Relaxed structures: Ni3PdSi4

A uniaxial stress strained Ni3PdSi4 along [010]. Positive strain is tensile. Indices refer to the conventional cell of the ordered crystal (Pm). The atoms and the rest of the lattice relaxed, so that the only stress is the imposed one.

Ni3PdSi4 (Pm), relaxed in rSCAN (GPAW):
{"group": "Pm", "cell": {"a": 5.236, "b": 3.382, "c": 5.729, "beta": 90.29}, "sites": [["Ni", "1a", 0.0049, 0, 0.8141], ["Ni", "1b", 0.4962, 0.5, 0.3031], ["Ni", "1b", 0.9892, 0.5, 0.1907], ["Pd", "1a", 0.5049, 0, 0.6868], ["Si", "1a", 0.1724, 0, 0.4068], ["Si", "1a", 0.6868, 0, 0.0923], ["Si", "1b", 0.3084, 0.5, 0.9331], ["Si", "1b", 0.8372, 0.5, 0.5733]]}

Ni3PdSi4 (Pm), -2.4% uniaxial strain along [010], relaxed in PBEsol (VASP):
{"group": "Pm", "cell": {"a": 5.278, "b": 3.312, "c": 5.728, "beta": 90.29}, "sites": [["Ni", "1a", 0.006, 0, 0.8152], ["Ni", "1b", 0.4948, 0.5, 0.3057], ["Ni", "1b", 0.9873, 0.5, 0.1885], ["Pd", "1a", 0.5065, 0, 0.686], ["Si", "1a", 0.1748, 0, 0.4076], ["Si", "1a", 0.6862, 0, 0.09], ["Si", "1b", 0.3081, 0.5, 0.935], ["Si", "1b", 0.8364, 0.5, 0.5719]]}

Ni3PdSi4 (Pm), -1.2% uniaxial strain along [010], relaxed in PBEsol (VASP):
{"group": "Pm", "cell": {"a": 5.241, "b": 3.352, "c": 5.699, "beta": 90.29}, "sites": [["Ni", "1a", 0.0064, 0, 0.8154], ["Ni", "1b", 0.4943, 0.5, 0.3057], ["Ni", "1b", 0.9871, 0.5, 0.1887], ["Pd", "1a", 0.5068, 0, 0.6858], ["Si", "1a", 0.174, 0, 0.4053], ["Si", "1a", 0.686, 0, 0.0925], ["Si", "1b", 0.3086, 0.5, 0.9325], ["Si", "1b", 0.8368, 0.5, 0.5742]]}

Ni3PdSi4 (Pm), +1.2% uniaxial strain along [010], relaxed in PBEsol (VASP):
{"group": "Pm", "cell": {"a": 5.182, "b": 3.434, "c": 5.643, "beta": 90.28}, "sites": [["Ni", "1a", 0.0072, 0, 0.8158], ["Ni", "1b", 0.4934, 0.5, 0.3056], ["Ni", "1b", 0.9868, 0.5, 0.1892], ["Pd", "1a", 0.5074, 0, 0.6852], ["Si", "1a", 0.1728, 0, 0.4007], ["Si", "1a", 0.6856, 0, 0.0973], ["Si", "1b", 0.3092, 0.5, 0.9274], ["Si", "1b", 0.8376, 0.5, 0.5789]]}

Ni3PdSi4 (Pm), +2.4% uniaxial strain along [010], relaxed in PBEsol (VASP):
{"group": "Pm", "cell": {"a": 5.165, "b": 3.475, "c": 5.608, "beta": 90.27}, "sites": [["Ni", "1a", 0.0076, 0, 0.8162], ["Ni", "1b", 0.4931, 0.5, 0.3056], ["Ni", "1b", 0.9866, 0.5, 0.1892], ["Pd", "1a", 0.5077, 0, 0.6848], ["Si", "1a", 0.1722, 0, 0.3982], ["Si", "1a", 0.6855, 0, 0.0998], ["Si", "1b", 0.3095, 0.5, 0.9248], ["Si", "1b", 0.8379, 0.5, 0.5814]]}

Ni3PdSi4 (Pm), +2.4% uniaxial strain along [010], relaxed in rSCAN (GPAW):
{"group": "Pm", "cell": {"a": 5.192, "b": 3.463, "c": 5.671, "beta": 90.27}, "sites": [["Ni", "1a", 0.0054, 0, 0.8145], ["Ni", "1b", 0.4957, 0.5, 0.3029], ["Ni", "1b", 0.989, 0.5, 0.1911], ["Pd", "1a", 0.5053, 0, 0.6862], ["Si", "1a", 0.1714, 0, 0.4025], ["Si", "1a", 0.6868, 0, 0.0968], ["Si", "1b", 0.3088, 0.5, 0.9284], ["Si", "1b", 0.8376, 0.5, 0.5776]]}

Ni3PdSi4 (Pm), +2.4% uniaxial strain along [010], other dimensions held, relaxed in PBEsol (VASP):
{"group": "Pm", "cell": {"a": 5.207, "b": 3.475, "c": 5.671, "beta": 90.29}, "sites": [["Ni", "1a", 0.0065, 0, 0.8151], ["Ni", "1b", 0.4942, 0.5, 0.3044], ["Ni", "1b", 0.9878, 0.5, 0.1905], ["Pd", "1a", 0.5067, 0, 0.6859], ["Si", "1a", 0.1734, 0, 0.4004], ["Si", "1a", 0.6869, 0, 0.0979], ["Si", "1b", 0.3082, 0.5, 0.9264], ["Si", "1b", 0.8362, 0.5, 0.5796]]}
